Relaxed structures: TiTa2V3C3

The amount of N in TiTa2V3C3 was varied, by putting it in place of one C atom (site 2 of 3) in cells of 36 and 18 atoms. In each cell the atoms and the lattice relaxed.

TiTa2V3C3 (P3m1), relaxed in MS2 (VASP):
{"group": "P3m1", "cell": {"a": 2.983, "c": 14.111}, "sites": [["C", "1a", 0, 0, 0.0023], ["C", "1a", 0, 0, 0.3385], ["C", "1a", 0, 0, 0.674], ["Ta", "1b", "1/3", "2/3", 0.245], ["Ta", "1b", "1/3", "2/3", 0.5809], ["Ti", "1b", "1/3", "2/3", 0.9123], ["V", "1c", "2/3", "1/3", 0.0798], ["V", "1c", "2/3", "1/3", 0.4159], ["V", "1c", "2/3", "1/3", 0.7513]]}

N substituting for C (site 2 of 3) in TiTa2V3C3 (P3m1), 8.33% N, relaxed in r2SCAN (our DFT code):
{"group": "P3m1", "cell": {"a": 5.979, "c": 14.144}, "sites": [["C", "1a", 0, 0, 0.0026], ["C", "1a", 0, 0, 0.3384], ["C", "3d", 0.5, 0, 0.3384], ["C", "3d", 0.5, 0, 0.0024], ["C", "3d", 0.5, 0.0001, 0.6741], ["N", "1a", 0, 0, 0.6726], ["Ta", "1c", "2/3", "1/3", 0.2452], ["Ta", "1c", "2/3", "1/3", 0.5809], ["Ta", "3d", 0.1667, 0.3334, 0.2452], ["Ta", "3d", 0.1672, 0.3344, 0.5808], ["Ti", "1c", "2/3", "1/3", 0.9146], ["Ti", "3d", 0.1668, 0.3336, 0.9147], ["V", "1b", "1/3", "2/3", 0.0798], ["V", "1b", "1/3", "2/3", 0.4155], ["V", "1b", "1/3", "2/3", 0.7503], ["V", "3d", 0.33, 0.165, 0.7494], ["V", "3d", 0.3331, 0.1666, 0.4152], ["V", "3d", 0.3333, 0.1667, 0.0797]]}

N substituting for C (site 2 of 3) in TiTa2V3C3 (P3m1), 8.33% N, relaxed in PBEsol (our DFT code):
{"group": "P3m1", "cell": {"a": 5.947, "c": 14.052}, "sites": [["C", "1a", 0, 0, 0.0022], ["C", "1a", 0, 0, 0.3384], ["C", "3d", 0, 0.5, 0.002], ["C", "3d", 0, 0.5, 0.3385], ["C", "3d", 0.5, 0.0001, 0.6741], ["N", "1a", 0, 0, 0.673], ["Ta", "1c", "2/3", "1/3", 0.2454], ["Ta", "1c", "2/3", "1/3", 0.5811], ["Ta", "3d", 0.1667, 0.3334, 0.2454], ["Ta", "3d", 0.1671, 0.3341, 0.5812], ["Ti", "1c", "2/3", "1/3", 0.9148], ["Ti", "3d", 0.1667, 0.3335, 0.9148], ["V", "1b", "1/3", "2/3", 0.0794], ["V", "1b", "1/3", "2/3", 0.4155], ["V", "1b", "1/3", "2/3", 0.7504], ["V", "3d", 0.3301, 0.165, 0.7493], ["V", "3d", 0.3331, 0.1666, 0.4152], ["V", "3d", 0.3334, 0.1667, 0.0793]]}

N substituting for C (site 2 of 3) in TiTa2V3C3 (P3m1), 8.33% N, relaxed in HSE06 (our DFT code):
{"group": "P3m1", "cell": {"a": 5.945, "c": 14.087}, "sites": [["C", "1a", 0, 0, 0.0026], ["C", "1a", 0, 0, 0.3391], ["C", "3d", 0.5, 0, 0.3392], ["C", "3d", 0.5001, 0.0001, 0.6755], ["C", "3d", 0.5001, 0.0002, 0.0024], ["N", "1a", 0, 0, 0.6735], ["Ta", "1c", "2/3", "1/3", 0.2448], ["Ta", "1c", "2/3", "1/3", 0.5811], ["Ta", "3d", 0.1667, 0.3334, 0.2448], ["Ta", "3d", 0.1672, 0.3345, 0.581], ["Ti", "1c", "2/3", "1/3", 0.9141], ["Ti", "3d", 0.1672, 0.3344, 0.9142], ["V", "1b", "1/3", "2/3", 0.0794], ["V", "1b", "1/3", "2/3", 0.4149], ["V", "1b", "1/3", "2/3", 0.7503], ["V", "3d", 0.3291, 0.1646, 0.7494], ["V", "3d", 0.333, 0.1665, 0.0791], ["V", "3d", 0.3332, 0.1666, 0.4147]]}

N substituting for C (site 2 of 3) in TiTa2V3C3 (P3m1), 16.7% N, relaxed in r2SCAN (our DFT code):
18
Lattice="1.4944 -2.5884 0 -2.9888 0 0 0 0 -28.2209" pbc="T T T"
Ti -1.494 -0.863 -27.034
V 0 -1.726 -24.704
C 0 0 -23.624
Ta -1.494 -0.863 -22.305
V 0 -1.726 -19.954
C 0 0 -18.868
Ta -1.494 -0.863 -17.549
V 0 -1.726 -15.21
C 0 0 -14.113
Ti -1.494 -0.863 -12.882
V 0 -1.726 -10.545
N 0 0 -9.494
Ta -1.494 -0.863 -8.204
V 0 -1.726 -5.893
C 0 0 -4.801
Ta -1.494 -0.863 -3.489
V 0 -1.726 -1.151
C 0 0 -0.058

N substituting for C (site 2 of 3) in TiTa2V3C3 (P3m1), 16.7% N, relaxed in PBEsol (our DFT code):
18
Lattice="1.4867 -2.575 0 -2.9733 0 0 0 0 -28.0433" pbc="T T T"
Ti -1.487 -0.858 -26.865
V 0 -1.717 -24.551
C 0 0 -23.477
Ta -1.487 -0.858 -22.169
V 0 -1.717 -19.828
C 0 0 -18.75
Ta -1.487 -0.858 -17.441
V 0 -1.717 -15.108
C 0 0 -14.019
Ti -1.487 -0.858 -12.801
V 0 -1.717 -10.469
N 0 0 -9.442
Ta -1.487 -0.858 -8.162
V 0 -1.717 -5.856
C 0 0 -4.773
Ta -1.487 -0.858 -3.469
V 0 -1.717 -1.137
C 0 0 -0.052

N substituting for C (site 2 of 3) in TiTa2V3C3 (P3m1), 16.7% N, relaxed in MS2 (VASP):
18
Lattice="1.4901 -2.581 0 -2.9803 0 0 0 0 -28.148" pbc="T T T"
Ti -1.49 -0.86 -26.956
V 0 -1.721 -24.668
C 0 0 -23.572
Ta -1.49 -0.86 -22.255
V 0 -1.721 -19.922
C 0 0 -18.824
Ta -1.49 -0.86 -17.504
V 0 -1.721 -15.177
C 0 0 -14.073
Ti -1.49 -0.86 -12.82
V 0 -1.721 -10.521
N 0 0 -9.451
Ta -1.49 -0.86 -8.166
V 0 -1.721 -5.872
C 0 0 -4.776
Ta -1.49 -0.86 -3.469
V 0 -1.721 -1.167
C 0 0 -0.068

N substituting for C (site 2 of 3) in TiTa2V3C3 (P3m1), 16.7% N, relaxed in HSE06 (our DFT code):
18
Lattice="1.4864 -2.5744 0 -2.9727 0 0 0 0 -28.0883" pbc="T T T"
Ti -1.486 -0.858 -26.901
V 0 -1.716 -24.589
C 0 0 -23.531
Ta -1.486 -0.858 -22.201
V 0 -1.716 -19.85
C 0 0 -18.787
Ta -1.486 -0.858 -17.459
V 0 -1.716 -15.125
C 0 0 -14.042
Ti -1.486 -0.858 -12.816
V 0 -1.716 -10.491
N 0 0 -9.458
Ta -1.486 -0.858 -8.173
V 0 -1.716 -5.864
C 0 0 -4.792
Ta -1.486 -0.858 -3.469
V 0 -1.716 -1.142
C 0 0 -0.061
